Relaxed structures: BaMgAgGe2

In BaMgAgGe2, one Ge atom in 10 was replaced by Si, As or Sn. All runs used one cell of 25 atoms, in which the atoms and the lattice relaxed.

BaMgAgGe2 (I-4m2), relaxed in HISS:
{"group": "I-4m2", "cell": {"a": 4.59, "c": 11.21}, "sites": [["Ag", "2c", 0, 0.5, 0.25], ["Ba", "2a", 0, 0, 0], ["Ge", "4e", 0, 0, 0.3881], ["Mg", "2d", 0, 0.5, 0.75]]}

Si substituting for Ge in BaMgAgGe2 (I-4m2), 1 in 10, relaxed in r2SCAN:
25
Lattice="-6.8809 2.2888 -5.6016 2.2934 6.8656 5.6016 2.2934 6.8656 -5.6016" pbc="T T T"
Ag -4.587 6.866 -8.406
Mg -2.277 9.15 -8.395
Ge -4.582 9.159 -6.88
Ba -2.301 6.86 -5.595
Ba -2.3 11.447 -5.602
Ge 0 9.154 -4.38
Ge -4.585 4.574 -4.328
Ge -0.005 4.582 -4.331
Ge 0.004 13.727 -4.331
Ag -2.293 4.495 -2.758
Mg -4.587 6.866 -2.801
Mg 0.005 6.876 -2.811
Ag -2.287 9.149 -2.81
Ag 2.287 9.16 -2.81
Mg -0.005 11.433 -2.811
Si -2.294 2.289 -1.255
Ge -2.288 6.85 -1.282
Ge -2.3 11.438 -1.278
Ge 2.288 11.459 -1.282
Ba 0.007 4.583 0.007
Ba -4.581 9.15 -0.001
Ba 0 9.154 -0.004
Ge 2.291 6.869 1.274
Ag -0.001 6.948 2.844
Mg 2.277 9.159 2.808

Si substituting for Ge in BaMgAgGe2 (I-4m2), 1 in 10, relaxed in PBEsol:
25
Lattice="-6.7877 2.2577 -5.5675 2.2624 6.7724 5.5675 2.2624 6.7724 -5.5675" pbc="T T T"
Ag -4.525 6.773 -8.354
Mg -2.248 9.025 -8.343
Ge -4.521 9.034 -6.838
Ba -2.268 6.769 -5.563
Ba -2.268 11.29 -5.569
Ge 0 9.03 -4.353
Ge -4.523 4.511 -4.299
Ge -0.005 4.52 -4.302
Ge 0.005 13.54 -4.302
Mg -4.525 6.773 -2.784
Mg 0.004 6.786 -2.793
Ag -2.255 9.025 -2.793
Ag 2.254 9.035 -2.793
Mg -0.005 11.274 -2.793
Ag -2.262 4.444 -2.744
Si -2.263 2.258 -1.254
Ge -2.258 6.758 -1.274
Ge -2.267 11.283 -1.271
Ge 2.257 11.302 -1.274
Ba 0.005 4.519 0.005
Ba -4.521 9.027 -0.002
Ba 0 9.03 -0.001
Ge 2.26 6.776 1.268
Ag -0.001 6.844 2.823
Mg 2.248 9.035 2.792

Si substituting for Ge in BaMgAgGe2 (I-4m2), 1 in 10, relaxed in HSE06:
25
Lattice="-6.8866 2.2922 -5.6137 2.2953 6.876 5.6137 2.2953 6.876 -5.6137" pbc="T T T"
Ag -4.591 6.876 -8.423
Mg -2.276 9.164 -8.411
Ge -4.586 9.172 -6.882
Ba -2.301 6.872 -5.609
Ba -2.299 11.463 -5.615
Ge -0.005 4.587 -4.351
Ge 0 9.168 -4.397
Ge 0.004 13.749 -4.351
Ge -4.589 4.58 -4.348
Ag -2.295 4.514 -2.769
Mg -4.591 6.876 -2.808
Mg 0.004 6.885 -2.816
Ag -2.289 9.164 -2.816
Ag 2.289 9.172 -2.816
Mg -0.004 11.451 -2.816
Ge -2.291 6.863 -1.272
Ge -2.301 11.456 -1.269
Ge 2.29 11.473 -1.272
Si -2.296 2.292 -1.248
Ba 0.005 4.588 0.005
Ba -4.588 9.165 -0.001
Ba 0 9.168 -0.004
Ge 2.293 6.88 1.265
Ag -0.001 6.946 2.845
Mg 2.276 9.172 2.816

Si substituting for Ge in BaMgAgGe2 (I-4m2), 1 in 10, relaxed in HISS:
25
Lattice="-6.8868 2.2923 -5.5844 2.2954 6.8762 5.5844 2.2954 6.8762 -5.5844" pbc="T T T"
Ag -4.591 6.876 -8.38
Mg -2.279 9.164 -8.368
Ge -4.587 9.172 -6.839
Ba -2.301 6.873 -5.58
Ba -2.299 11.463 -5.586
Ge 0 9.168 -4.379
Ge -4.589 4.581 -4.333
Ge -0.005 4.587 -4.336
Ge 0.004 13.749 -4.336
Ag -2.295 4.517 -2.757
Mg -4.591 6.876 -2.793
Mg 0.003 6.884 -2.801
Ag -2.29 9.165 -2.8
Ag 2.289 9.172 -2.8
Mg -0.004 11.452 -2.801
Ge -2.291 6.864 -1.258
Ge -2.301 11.457 -1.254
Ge 2.291 11.473 -1.258
Si -2.296 2.292 -1.235
Ba 0.005 4.588 0.005
Ba -4.588 9.166 -0.002
Ba 0 9.168 -0.004
Ge 2.293 6.88 1.252
Ag -0.001 6.944 2.828
Mg 2.278 9.172 2.8

As substituting for Ge in BaMgAgGe2 (I-4m2), 1 in 10, relaxed in r2SCAN:
25
Lattice="-6.8545 2.2975 -5.632 2.285 6.8929 5.632 2.285 6.8929 -5.632" pbc="T T T"
Mg -2.28 9.196 -8.46
Ag -4.57 6.893 -8.438
Ge -4.56 9.187 -6.907
Ba -2.263 6.903 -5.637
Ba 2.263 6.901 -5.638
Ba -2.263 11.48 -5.638
Ge -4.579 4.596 -4.354
Ge -4.56 9.189 -4.354
Ge 0.011 4.583 -4.35
Ge 0 9.19 -4.271
Ge -0.01 13.798 -4.35
Ag -2.286 4.679 -2.872
Mg -4.57 6.893 -2.819
Mg 0.008 6.861 -2.804
Ag -2.301 9.19 -2.813
Ag 2.301 9.191 -2.813
Mg -0.008 11.52 -2.804
As -2.285 2.298 -1.258
Ge -2.286 6.922 -1.272
Ge -2.294 11.492 -1.275
Ge 2.286 11.459 -1.272
Ba -0.021 4.585 -0.005
Ba 0 9.19 -0.012
Ag 0.001 6.809 2.76
Mg 2.28 9.185 2.804

As substituting for Ge in BaMgAgGe2 (I-4m2), 1 in 10, relaxed in PBEsol:
25
Lattice="-6.7677 2.2657 -5.5954 2.2562 6.798 5.5954 2.2562 6.798 -5.5954" pbc="T T T"
Ag -4.512 6.798 -8.386
Mg -2.246 9.067 -8.406
Ge -4.5 9.061 -6.866
Ba -2.237 6.806 -5.596
Ba 2.237 6.806 -5.601
Ba -2.236 11.322 -5.601
Ge -4.52 4.533 -4.325
Ge 0.01 4.523 -4.325
Ge -4.503 9.063 -4.325
Ge -0.009 13.605 -4.325
Ge 0 9.064 -4.248
Ag -2.255 4.587 -2.838
Mg -4.512 6.798 -2.801
Mg 0.01 6.766 -2.787
Ag -2.271 9.064 -2.795
Ag 2.272 9.063 -2.795
Mg -0.009 11.361 -2.787
Ge -2.256 6.82 -1.27
Ge -2.267 11.333 -1.271
Ge 2.257 11.308 -1.27
As -2.256 2.266 -1.248
Ba -0.018 4.524 0
Ba 0 9.064 -0.013
Ag 0 6.743 2.757
Mg 2.246 9.061 2.784

As substituting for Ge in BaMgAgGe2 (I-4m2), 1 in 10, relaxed in HSE06:
25
Lattice="-6.8688 2.3005 -5.6379 2.2899 6.9023 5.6379 2.2899 6.9023 -5.6379" pbc="T T T"
Mg -2.281 9.208 -8.468
Ag -4.579 6.902 -8.449
Ge -4.568 9.199 -6.904
Ba -2.268 6.911 -5.641
Ba 2.269 6.91 -5.643
Ba -2.268 11.496 -5.643
Ge -4.587 4.604 -4.37
Ge 0.01 4.59 -4.366
Ge -4.571 9.2 -4.37
Ge -0.009 13.816 -4.366
Ge 0 9.203 -4.292
Ag -2.29 4.669 -2.866
Mg -4.579 6.902 -2.82
Mg 0.01 6.871 -2.809
Ag -2.308 9.199 -2.819
Ag 2.308 9.207 -2.819
Mg -0.009 11.535 -2.809
Ge -2.289 6.93 -1.264
Ge -2.3 11.507 -1.266
Ge 2.29 11.476 -1.264
As -2.29 2.301 -1.24
Ba -0.021 4.592 -0.004
Ba 0 9.203 -0.017
Ag 0.001 6.835 2.772
Mg 2.282 9.198 2.807

As substituting for Ge in BaMgAgGe2 (I-4m2), 1 in 10, relaxed in HISS:
25
Lattice="-6.869 2.3003 -5.6022 2.2897 6.9011 5.6022 2.2897 6.9011 -5.6022" pbc="T T T"
Ag -4.579 6.901 -8.396
Mg -2.287 9.206 -8.414
Ge -4.569 9.197 -6.854
Ba -2.267 6.91 -5.607
Ba 2.269 6.91 -5.608
Ba -2.268 11.493 -5.608
Ge -4.585 4.604 -4.348
Ge 0.01 4.589 -4.343
Ge -4.573 9.198 -4.348
Ge 0 9.201 -4.274
Ge -0.01 13.814 -4.343
Ag -2.291 4.673 -2.846
Mg -4.579 6.901 -2.801
Mg 0.009 6.873 -2.793
Ag -2.308 9.196 -2.803
Ag 2.308 9.206 -2.803
Mg -0.009 11.53 -2.793
Ge -2.299 11.506 -1.251
As -2.29 2.3 -1.231
Ge -2.29 6.931 -1.249
Ge 2.29 11.472 -1.249
Ba -0.023 4.592 -0.005
Ba 0 9.201 -0.014
Ag 0.001 6.829 2.756
Mg 2.287 9.197 2.79

Sn substituting for Ge in BaMgAgGe2 (I-4m2), 1 in 10, relaxed in r2SCAN:
25
Lattice="-6.9233 2.3001 -5.6662 2.3084 6.9024 5.6662 2.3084 6.9024 -5.6662" pbc="T T T"
Ag -4.615 6.902 -8.496
Mg -2.448 9.197 -8.546
Ba -2.322 6.89 -5.659
Ba -2.32 11.515 -5.674
Ge -4.622 4.607 -4.377
Ge 0.008 4.611 -4.388
Ge -4.608 9.197 -4.377
Ge -0.006 13.795 -4.388
Ge 0.001 9.203 -4.298
Ag -2.303 4.712 -2.882
Mg -4.615 6.902 -2.83
Mg -0.009 6.897 -2.818
Ag -2.306 9.214 -2.813
Ag 2.307 9.192 -2.813
Mg 0.011 11.509 -2.818
Sn -2.308 2.301 -1.356
Ge -2.315 6.915 -1.278
Ge 2.273 6.897 -1.264
Ge -2.271 11.509 -1.264
Ge 2.317 11.491 -1.278
Ba 0.015 4.613 0.008
Ba -4.602 9.191 -0.008
Ba 0.001 9.203 0.054
Ag -0.004 6.791 2.784
Mg 2.45 9.209 2.786

Sn substituting for Ge in BaMgAgGe2 (I-4m2), 1 in 10, relaxed in PBEsol:
25
Lattice="-6.8263 2.27 -5.6337 2.2763 6.8124 5.6337 2.2763 6.8124 -5.6337" pbc="T T T"
Mg -2.413 9.075 -8.498
Ag -4.55 6.812 -8.447
Ba -2.288 6.801 -5.626
Ba -2.286 11.365 -5.641
Ge 0.007 4.551 -4.363
Ge -0.005 13.615 -4.363
Ge -4.558 4.547 -4.348
Ge -4.543 9.076 -4.348
Ge 0.001 9.083 -4.273
Ag -2.271 4.648 -2.87
Mg -4.55 6.812 -2.812
Mg -0.007 6.803 -2.802
Ag -2.274 9.094 -2.796
Ag 2.276 9.072 -2.796
Mg 0.009 11.363 -2.802
Sn -2.275 2.27 -1.347
Ge -2.281 6.827 -1.272
Ge 2.242 6.807 -1.254
Ge 2.283 11.339 -1.272
Ge -2.24 11.358 -1.254
Ba 0.014 4.553 0.008
Ba -4.538 9.071 -0.007
Ba 0.001 9.083 0.046
Ag -0.003 6.705 2.764
Mg 2.415 9.09 2.769

Sn substituting for Ge in BaMgAgGe2 (I-4m2), 1 in 10, relaxed in HSE06:
25
Lattice="-6.9327 2.3034 -5.6766 2.3118 6.9129 5.6766 2.3118 6.9129 -5.6766" pbc="T T T"
Mg -2.441 9.212 -8.562
Ag -4.621 6.912 -8.512
Ba -2.325 6.9 -5.669
Ba -2.325 11.532 -5.682
Ge -4.628 4.614 -4.397
Ge 0.008 4.617 -4.407
Ge -4.615 9.21 -4.397
Ge -0.005 13.817 -4.407
Ge 0.001 9.217 -4.315
Ag -2.307 4.71 -2.887
Mg -4.621 6.912 -2.835
Mg -0.008 6.906 -2.823
Ag -2.31 9.225 -2.819
Ag 2.312 9.209 -2.819
Mg 0.01 11.528 -2.823
Sn -2.311 2.304 -1.341
Ge -2.317 6.922 -1.269
Ge 2.28 6.908 -1.258
Ge -2.278 11.526 -1.258
Ge 2.32 11.512 -1.269
Ba 0.015 4.621 0.008
Ba -4.606 9.205 -0.006
Ba 0.001 9.217 0.048
Ag -0.003 6.811 2.79
Mg 2.443 9.222 2.791

Sn substituting for Ge in BaMgAgGe2 (I-4m2), 1 in 10, relaxed in HISS:
25
Lattice="-6.9315 2.3023 -5.6498 2.3115 6.9099 5.6498 2.3115 6.9099 -5.6498" pbc="T T T"
Ag -4.62 6.909 -8.471
Mg -2.438 9.208 -8.522
Ba -2.325 11.527 -5.655
Ba -2.325 6.896 -5.641
Ge -4.626 4.612 -4.384
Ge 0.008 4.614 -4.394
Ge -4.614 9.206 -4.384
Ge -0.006 13.811 -4.394
Ge 0.001 9.213 -4.299
Ag -2.306 4.704 -2.872
Mg -4.62 6.909 -2.822
Mg -0.007 6.903 -2.81
Ag -2.31 9.22 -2.806
Ag 2.313 9.205 -2.806
Mg 0.009 11.522 -2.81
Sn -2.31 2.303 -1.326
Ge -2.317 6.916 -1.257
Ge 2.319 11.509 -1.257
Ge 2.282 6.905 -1.246
Ge -2.28 11.521 -1.246
Ba 0.016 4.619 0.008
Ba -4.604 9.201 -0.005
Ba 0.001 9.213 0.047
Ag -0.003 6.811 2.778
Mg 2.44 9.217 2.777
